Crystal record: CaLiGe (P63/mmc)

CaLiGe was modelled from CaZnGe (P63mc) by replacing Zn by Li.

VASP relaxed the cell in r2SCAN, with PBE PAW potentials (Li_sv, Ca_sv, Ge_d), a 520 eV cutoff, Gaussian smearing of 0.1 eV. A copy was also relaxed with PBEsol (VASP), the machine-learned potential PET-OMat-S and LDA (GPAW).

Computing times, on virtual CPUs of a shared Intel Xeon server
Method | k-points | One run
r2SCAN (VASP) | 11×11×5 | not given
r2SCAN (GPAW) | 11×11×5 | 2.6 min on 4 CPUs
PBEsol (VASP) | 11×11×5 | not given
LDA (GPAW) | 11×11×5 | 1.9 min on 2 CPUs
PET-OMat-S | n/a | under 1 s on 1 CPU
One run is the wall time to compute the 6-atom cell from scratch, at fixed geometry with those k-points, plus any analysis of its bands, orbitals and charges, which differs between methods.

The cell's proportions changed by 27% as it relaxed. A machine-learned potential finds that this structure, once disturbed, distorts and gains at least 23 meV per atom. The density of states is a broadened average over interpolated bands, and can be 20% or more from the value at the Fermi level itself.

data_CaLiGe
_symmetry_space_group_name_H-M 'P63/mmc'
_symmetry_Int_Tables_number 194
_cell_length_a 4.615
_cell_length_b 4.615
_cell_length_c 6.992
_cell_angle_alpha 90
_cell_angle_beta 90
_cell_angle_gamma 120
loop_
_atom_site_label
_atom_site_fract_x
_atom_site_fract_y
_atom_site_fract_z
Ca1 0 0 0
Li1 0.3333 0.6667 0.25
Ge1 0.6667 0.3333 0.25

Property | r2SCAN | PBEsol | PET-OMat-S | LDA
Formation energy (eV/atom) | −0.512 | −0.472 | −0.455 | −0.506
Volume per atom (Å³) | 21.50 | 20.97 | 21.80 | 20.15
Bulk modulus (GPa) | n/a | n/a | 34 | n/a
Density of states at E_F (states/eV per atom) | 0.50 | 0.50 | n/a | 0.49
Shear modulus (GPa) | n/a | n/a | 25 | n/a
Debye temperature from elasticity (K) | n/a | n/a | 339 | n/a

It has no band gap in r2SCAN, and the states at the Fermi level are mainly Ge p and Ca d. With 15×15×7 k-points in place of 11×11×5, r2SCAN gives a density of states at E_F of 0.55 states/eV per atom.

At 0 K, local-orbital PBEsol in the program SIESTA finds no imaginary vibration at the zone centre, though PET-OMat-S finds it unstable, with imaginary vibration in a supercell of 48 atoms (down to 64i cm⁻¹).